Monoclinic W2VGeSi5 from first principles

This crystal was modelled from W2MoGeSi5 (Cm; itself made from WSi2 by substitution) by replacing Mo by V.

Method
GPAW relaxed the cell in PBE, with GPAW's PBE PAW data sets, plane waves to 500 eV, Gaussian smearing of 0.1 eV. A copy was also relaxed with the machine-learned potential MACE-MPA-0.

Computing times, on virtual CPUs of a shared server
Method | k-points | One run
PBE (GPAW) | 11×11×4 | 2.6 min on 8 CPUs
MACE-MPA-0 | n/a | under 1 s on 1 CPU
One run is the wall time to compute the 9-atom cell from scratch, at fixed geometry with those k-points, plus any analysis of its bands, orbitals and charges, which differs between methods.

The density of states is a broadened average over interpolated bands, and can be 20% or more from the value at the Fermi level itself.

Structure
data_W2VGeSi5
_symmetry_space_group_name_H-M 'Cm'
_symmetry_Int_Tables_number 8
_cell_length_a 8.561
_cell_length_b 3.227
_cell_length_c 9.669
_cell_angle_alpha 90
_cell_angle_beta 112.18
_cell_angle_gamma 90
loop_
_atom_site_label
_atom_site_fract_x
_atom_site_fract_y
_atom_site_fract_z
Si1 0.6648 0 0.8965
Si2 0.6654 0 0.5519
Si3 0.3331 0 0.4423
Si4 0.663 0 0.216
Si5 0.3346 0 0.1088
Ge1 0.3368 0 0.785
V1 0.0021 0 0.0039
W1 0.0008 0 0.6633
W2 0.9994 0 0.3323

Stability
At 0 K, MACE-MPA-0 finds no imaginary vibration in a supercell of 36 atoms.

Properties
Formation energy (eV/atom): PBE gives −0.297, MACE-MPA-0 gives −0.311
Volume per atom (Å³): PBE gives 13.74, MACE-MPA-0 gives 13.53
Bulk modulus (GPa): MACE-MPA-0 gives 237
Density of states at E_F (states/eV per atom): PBE gives 0.32

It has no band gap in PBE, and the states at the Fermi level are mainly V d and W d.